Relaxed structures: InGaN2

In InGaN2, one In atom in 12 (site 1 of 2) was replaced by Al or Cd. All runs used one cell of 48 atoms, in which the atoms and the lattice relaxed.

InGaN2 (Cc), relaxed in r2SCAN (our DFT code):
{"group": "Cc", "cell": {"a": 6.76, "b": 11.629, "c": 5.431, "beta": 90.18}, "sites": [["Ga", "4a", 0.0037, 0.335, 0.5007], ["Ga", "4a", 0.2449, 0.4178, 0.0034], ["In", "4a", 0.2551, 0.0858, 0.502], ["In", "4a", 0.4934, 0.3325, 0.5025], ["N", "4a", 0.0196, 0.3384, 0.1431], ["N", "4a", 0.2344, 0.4222, 0.6381], ["N", "4a", 0.2653, 0.0896, 0.1074], ["N", "4a", 0.4836, 0.3288, 0.1027]]}

InGaN2 (Cc), relaxed in PBEsol (our DFT code):
{"group": "Cc", "cell": {"a": 6.747, "b": 11.61, "c": 5.429, "beta": 90.19}, "sites": [["Ga", "4a", 0.0039, 0.335, 0.5008], ["Ga", "4a", 0.2451, 0.4179, 0.003], ["In", "4a", 0.2548, 0.0857, 0.502], ["In", "4a", 0.4934, 0.3325, 0.5021], ["N", "4a", 0.0194, 0.3383, 0.143], ["N", "4a", 0.2347, 0.4221, 0.6379], ["N", "4a", 0.265, 0.0896, 0.1081], ["N", "4a", 0.4837, 0.3288, 0.1032]]}

InGaN2 (Cc), relaxed in N12 (VASP):
{"group": "Cc", "cell": {"a": 6.726, "b": 11.576, "c": 5.408, "beta": 90.16}, "sites": [["Ga", "4a", 0.0037, 0.3351, 0.5008], ["Ga", "4a", 0.245, 0.4177, 0.0037], ["In", "4a", 0.2548, 0.0857, 0.5016], ["In", "4a", 0.4937, 0.3324, 0.5024], ["N", "4a", 0.0193, 0.3384, 0.143], ["N", "4a", 0.2347, 0.4221, 0.638], ["N", "4a", 0.2651, 0.0895, 0.1075], ["N", "4a", 0.4837, 0.3287, 0.1029]]}

InGaN2 (Cc), relaxed in r2SCAN+D4 (our DFT code):
{"group": "Cc", "cell": {"a": 6.741, "b": 11.593, "c": 5.414, "beta": 90.2}, "sites": [["Ga", "4a", 0.0038, 0.335, 0.5008], ["Ga", "4a", 0.245, 0.4179, 0.0033], ["In", "4a", 0.2551, 0.0858, 0.5021], ["In", "4a", 0.4933, 0.3325, 0.5025], ["N", "4a", 0.0198, 0.3383, 0.1432], ["N", "4a", 0.2343, 0.4222, 0.6381], ["N", "4a", 0.2652, 0.0897, 0.1074], ["N", "4a", 0.4835, 0.3289, 0.1025]]}

InGaN2 (Cc), relaxed in HSE06 (our DFT code):
{"group": "Cc", "cell": {"a": 6.749, "b": 11.621, "c": 5.422, "beta": 90.15}, "sites": [["Ga", "4a", 0.0035, 0.335, 0.5009], ["Ga", "4a", 0.245, 0.4178, 0.0036], ["In", "4a", 0.255, 0.0856, 0.5019], ["In", "4a", 0.4938, 0.3324, 0.5026], ["N", "4a", 0.0186, 0.3381, 0.1422], ["N", "4a", 0.2351, 0.4219, 0.6374], ["N", "4a", 0.2646, 0.0893, 0.1079], ["N", "4a", 0.4844, 0.329, 0.1035]]}

Al substituting for In (site 1 of 2) in InGaN2 (Cc), 1 in 12, relaxed in r2SCAN (our DFT code):
48
Lattice="3.3563 5.7818 -5.4054 3.3735 -5.793 -5.4067 -6.7104 0.0094 -5.394" pbc="T T T"
N 1.785 0.882 -11.534
N 0.12 -1.981 -11.395
N -1.767 1.02 -11.38
In -3.293 -3.853 -10.82
Ga -0.002 -3.842 -10.773
In -1.673 -1.001 -10.766
Ga 1.692 -0.972 -10.784
In 0.05 1.942 -10.812
N -3.454 1.859 -8.866
N 3.213 1.86 -8.909
N -0.109 -3.725 -8.804
N 1.614 -1.007 -8.773
N -1.559 4.927 -8.843
N -3.235 -3.809 -8.659
N 4.911 -1.05 -8.7
N 0.107 1.992 -8.652
N -1.606 -1.11 -8.607
Ga -1.613 -4.791 -8.107
In 1.643 -4.764 -8.14
Ga -3.324 -1.915 -8.115
Al 0.023 -1.949 -8.107
Ga 3.3 -1.925 -8.101
Ga 1.687 0.916 -8.135
Ga -4.986 0.952 -8.111
In -1.687 0.962 -8.086
In 4.998 0.981 -8.124
In -3.318 3.862 -8.135
Ga -0.023 3.891 -8.105
N 0.129 -1.99 -6.163
N -3.472 -1.864 -6.18
N 3.259 -1.874 -6.16
N 1.789 0.896 -6.16
N -0.148 3.923 -6.162
N -4.912 0.915 -6.126
N 1.593 -4.754 -6.002
N 3.475 3.799 -5.951
N -1.781 1.041 -5.944
Ga -0.017 -3.865 -5.453
Ga 1.709 -0.968 -5.464
In -1.665 -1.011 -5.445
Ga -4.981 -0.934 -5.411
In 0.059 1.942 -5.41
Ga 3.341 1.893 -5.41
In 1.64 4.796 -5.424
N 1.81 -0.919 -3.469
N -1.764 -1.017 -3.3
N 0.123 1.976 -3.25
In 0.055 -1.944 -2.706

Al substituting for In (site 1 of 2) in InGaN2 (Cc), 1 in 12, relaxed in N12 (VASP):
48
Lattice="3.34 5.7527 -5.3817 3.3571 -5.7623 -5.3815 -6.6812 0.01 -5.3719" pbc="T T T"
N 1.775 0.881 -11.485
N 0.117 -1.972 -11.343
N -1.762 1.017 -11.329
In -3.28 -3.832 -10.77
In 0.047 1.935 -10.766
Ga -0.005 -3.822 -10.722
In -1.666 -0.995 -10.714
Ga 1.681 -0.967 -10.74
N 3.197 1.848 -8.868
N -0.11 -3.7 -8.76
N -3.438 1.848 -8.831
N -1.554 4.902 -8.811
N 1.604 -1.003 -8.735
N 4.885 -1.045 -8.656
N -3.22 -3.785 -8.619
N -1.595 -1.108 -8.564
N 0.105 1.986 -8.615
Ga -1.607 -4.765 -8.074
In 1.633 -4.737 -8.097
Ga -3.31 -1.902 -8.079
Al 0.024 -1.938 -8.073
Ga 3.284 -1.915 -8.054
Ga -4.964 0.948 -8.084
Ga 1.676 0.913 -8.1
In 4.975 0.977 -8.085
In -3.305 3.841 -8.099
Ga -0.026 3.875 -8.071
In -1.679 0.957 -8.049
N -3.458 -1.852 -6.154
N 0.126 -1.983 -6.143
N 3.244 -1.862 -6.126
N -4.89 0.913 -6.106
N 1.778 0.892 -6.134
N -0.148 3.906 -6.136
N 1.585 -4.729 -5.969
N -1.776 1.038 -5.918
N 3.458 3.779 -5.928
Ga -0.018 -3.847 -5.425
In -1.658 -1.004 -5.424
Ga 1.697 -0.963 -5.446
Ga -4.961 -0.927 -5.395
In 0.055 1.936 -5.385
Ga 3.323 1.882 -5.388
In 1.632 4.77 -5.395
N 1.801 -0.915 -3.459
N -1.759 -1.009 -3.287
N 0.122 1.968 -3.234
In 0.052 -1.934 -2.697

Cd substituting for In (site 1 of 2) in InGaN2 (Cc), 1 in 12, spin-polarized, relaxed in r2SCAN (our DFT code):
48
Lattice="3.4068 5.8112 -5.4447 3.3731 -5.7918 -5.4449 -6.7671 -0.0196 -5.437" pbc="T T T"
N 1.817 0.915 -11.644
N 0.126 -1.986 -11.452
N -1.777 1.028 -11.467
In -3.351 -3.866 -10.894
In -1.717 -1.016 -10.883
Ga 1.743 -0.943 -10.892
In 0.06 1.937 -10.897
Ga 3.371 1.935 -10.88
N -0.163 -3.975 -8.978
N 1.87 -0.863 -8.945
N -3.502 1.858 -8.945
N 3.266 1.89 -8.931
N -1.574 4.885 -8.92
N -1.843 -1.048 -8.764
N 4.992 -1.036 -8.757
N -3.295 -3.832 -8.72
N 0.126 1.984 -8.724
Ga -1.673 -4.851 -8.183
In 1.634 -4.766 -8.17
Ga -3.421 -1.928 -8.159
Ga 3.356 -1.893 -8.177
Ga -5.037 0.94 -8.18
Ga 1.744 0.945 -8.183
In -1.704 0.974 -8.179
In 5.049 1.002 -8.173
In -3.315 3.842 -8.171
Ga -0.012 3.89 -8.171
Cd 0.079 -1.93 -8.146
N -3.517 -1.887 -6.213
N 3.258 -1.864 -6.23
N -4.97 0.891 -6.199
N 1.811 0.909 -6.193
N -0.111 3.922 -6.23
N 1.579 -4.755 -6.028
N -1.787 1.035 -6.038
N 3.515 3.826 -6.013
N 0.118 -1.98 -5.907
Ga -5.047 -0.967 -5.46
In -1.725 -1.004 -5.454
Ga 1.726 -0.953 -5.453
In 0.051 1.938 -5.458
Ga 3.37 1.92 -5.454
In 1.672 4.807 -5.457
Ga -3.409 1.903 -5.449
N 1.795 -0.892 -3.462
N -1.813 -1.025 -3.301
N 0.115 1.988 -3.286
In 0.035 -1.929 -2.749

Cd substituting for In (site 1 of 2) in InGaN2 (Cc), 1 in 12, spin-polarized, relaxed in PBEsol (our DFT code):
48
Lattice="3.3973 5.8024 -5.4421 3.37 -5.7856 -5.441 -6.7482 -0.0153 -5.4299" pbc="T T T"
N 1.814 0.913 -11.633
N -1.768 1.027 -11.46
N 0.129 -1.982 -11.446
In -3.335 -3.858 -10.881
In -1.704 -1.011 -10.867
Ga 1.74 -0.942 -10.882
In 0.064 1.937 -10.887
Ga 3.365 1.932 -10.874
N -0.153 -3.961 -8.965
N 1.86 -0.866 -8.934
N -3.491 1.861 -8.936
N 3.262 1.887 -8.925
N -1.571 4.88 -8.91
N -1.824 -1.043 -8.754
N 4.983 -1.034 -8.756
N -3.281 -3.823 -8.714
N 0.126 1.982 -8.72
Ga -1.661 -4.842 -8.175
In 1.635 -4.761 -8.165
Ga -3.405 -1.922 -8.153
Ga 3.35 -1.893 -8.171
Ga -5.024 0.942 -8.17
Ga 1.738 0.942 -8.176
In -1.699 0.973 -8.171
In 5.041 0.999 -8.169
In -3.307 3.84 -8.162
Ga -0.011 3.885 -8.166
Cd 0.081 -1.93 -8.138
N -3.503 -1.883 -6.206
N 3.256 -1.863 -6.224
N -4.958 0.894 -6.19
N 1.806 0.907 -6.188
N -0.11 3.917 -6.224
N 1.582 -4.751 -6.027
N -1.779 1.035 -6.036
N 3.505 3.82 -6.013
N 0.12 -1.978 -5.913
Ga -5.032 -0.962 -5.451
In 0.052 1.937 -5.452
Ga 3.362 1.918 -5.451
In 1.67 4.801 -5.453
In -1.714 -0.999 -5.448
Ga 1.723 -0.952 -5.45
Ga -3.399 1.904 -5.439
N 1.79 -0.892 -3.46
N -1.802 -1.024 -3.301
N 0.114 1.985 -3.286
In 0.037 -1.928 -2.743

Cd substituting for In (site 1 of 2) in InGaN2 (Cc), 1 in 12, spin-polarized, relaxed in N12 (VASP):
48
Lattice="3.3891 5.7888 -5.423 3.358 -5.7703 -5.4225 -6.7351 -0.0178 -5.4155" pbc="T T T"
N 1.804 0.912 -11.596
N 0.123 -1.979 -11.408
N -1.769 1.025 -11.423
In -3.335 -3.849 -10.851
In 0.057 1.932 -10.854
In -1.708 -1.009 -10.837
Ga 1.734 -0.941 -10.849
Ga 3.355 1.926 -10.834
N -0.158 -3.966 -8.941
N 1.861 -0.858 -8.909
N -3.485 1.853 -8.909
N 3.253 1.882 -8.893
N -1.571 4.865 -8.884
N -3.278 -3.814 -8.687
N -1.838 -1.036 -8.732
N 4.969 -1.03 -8.723
N 0.123 1.978 -8.692
Ga -1.664 -4.832 -8.152
Ga 1.735 0.942 -8.153
In 1.63 -4.749 -8.136
Ga -3.404 -1.918 -8.129
Cd 0.076 -1.925 -8.108
Ga 3.341 -1.884 -8.145
Ga -5.014 0.939 -8.149
In -1.696 0.972 -8.143
In 5.028 0.998 -8.14
In -3.302 3.828 -8.138
Ga -0.013 3.876 -8.139
N -3.498 -1.878 -6.189
N 3.245 -1.857 -6.204
N -4.95 0.889 -6.174
N 1.799 0.906 -6.168
N -0.11 3.908 -6.205
N 1.573 -4.738 -6.003
N -1.778 1.031 -6.014
N 3.495 3.81 -5.992
N 0.116 -1.973 -5.875
Ga -5.023 -0.964 -5.44
In -1.716 -0.997 -5.428
Ga 1.717 -0.95 -5.434
Ga -3.393 1.895 -5.425
In 0.049 1.933 -5.436
Ga 3.354 1.912 -5.433
In 1.665 4.79 -5.434
N 1.783 -0.888 -3.448
N -1.803 -1.021 -3.287
N 0.113 1.982 -3.275
In 0.033 -1.923 -2.738

Cd substituting for In (site 1 of 2) in InGaN2 (Cc), 1 in 12, spin-polarized, relaxed in r2SCAN+D4 (our DFT code):
48
Lattice="3.4001 5.7916 -5.4282 3.3655 -5.772 -5.4288 -6.7469 -0.0203 -5.417" pbc="T T T"
N 1.817 0.911 -11.607
N 0.131 -1.978 -11.415
N -1.768 1.024 -11.428
In -3.337 -3.855 -10.857
Ga 1.742 -0.94 -10.858
In 0.065 1.929 -10.862
In -1.707 -1.015 -10.848
Ga 3.365 1.929 -10.847
N -0.162 -3.96 -8.95
N 1.867 -0.861 -8.916
N -3.489 1.85 -8.914
N 3.259 1.884 -8.903
N -1.566 4.869 -8.891
N -3.284 -3.821 -8.69
N -1.835 -1.048 -8.735
N 4.982 -1.033 -8.731
N 0.129 1.976 -8.696
Ga -1.668 -4.834 -8.156
Ga 3.35 -1.887 -8.152
Ga -5.02 0.936 -8.152
Ga 1.742 0.942 -8.157
In -1.695 0.97 -8.152
In 1.632 -4.747 -8.145
Ga -3.41 -1.924 -8.131
Cd 0.084 -1.922 -8.119
In 5.038 0.999 -8.149
In -3.301 3.829 -8.144
Ga -0.009 3.877 -8.145
N -3.507 -1.882 -6.192
N 3.251 -1.857 -6.211
N -4.954 0.888 -6.177
N 1.809 0.906 -6.173
N -0.109 3.909 -6.21
N 1.576 -4.738 -6.008
N -1.78 1.032 -6.018
N 3.508 3.814 -5.995
N 0.12 -1.972 -5.888
Ga -5.032 -0.964 -5.441
In -1.719 -1.001 -5.436
Ga 1.723 -0.95 -5.437
Ga -3.398 1.896 -5.432
In 0.054 1.931 -5.441
Ga 3.363 1.914 -5.438
In 1.67 4.79 -5.441
N 1.791 -0.889 -3.452
N -1.808 -1.021 -3.289
N 0.116 1.98 -3.275
In 0.036 -1.921 -2.74

Cd substituting for In (site 1 of 2) in InGaN2 (Cc), 1 in 12, spin-polarized, relaxed in HSE06 (our DFT code):
48
Lattice="3.4181 5.806 -5.4428 3.3641 -5.7751 -5.4434 -6.7574 -0.0317 -5.4278" pbc="T T T"
Ga 1.718 0.959 -13.608
N 1.82 0.924 -11.632
N 0.131 -1.979 -11.456
N -1.757 1.016 -11.455
In -3.354 -3.866 -10.882
In -1.705 -1.024 -10.906
Ga 1.752 -0.937 -10.887
In 0.067 1.932 -10.883
Ga 3.379 1.945 -10.87
N -0.18 -3.955 -8.978
N 1.869 -0.86 -8.938
N -3.469 1.831 -8.926
N 3.277 1.903 -8.919
N -1.558 4.878 -8.909
N -1.845 -1.074 -8.778
N 5.001 -1.027 -8.756
N -3.31 -3.84 -8.715
N 0.132 1.978 -8.719
In 1.643 -4.747 -8.155
Ga 3.365 -1.883 -8.177
Ga -5.023 0.927 -8.171
In -1.676 0.964 -8.162
Ga 1.758 0.951 -8.177
In 5.046 1.003 -8.169
In -3.293 3.825 -8.175
Ga 0.005 3.886 -8.157
Ga -3.433 -1.952 -8.141
Cd 0.103 -1.91 -8.129
N -3.505 -1.893 -6.198
N 3.261 -1.86 -6.225
N -4.966 0.886 -6.189
N 1.814 0.915 -6.183
N -0.091 3.912 -6.218
N 1.575 -4.742 -6.025
N -1.774 1.023 -6.031
N 3.519 3.828 -6.01
N 0.111 -1.965 -5.91
Ga -5.041 -0.974 -5.455
Ga 1.726 -0.949 -5.452
Ga -3.398 1.898 -5.473
In 0.057 1.934 -5.455
Ga 3.379 1.919 -5.453
In 1.681 4.804 -5.451
In -1.724 -1.006 -5.438
N 1.791 -0.893 -3.456
N -1.816 -1.006 -3.293
N 0.117 1.981 -3.29
In 0.027 -1.92 -2.742
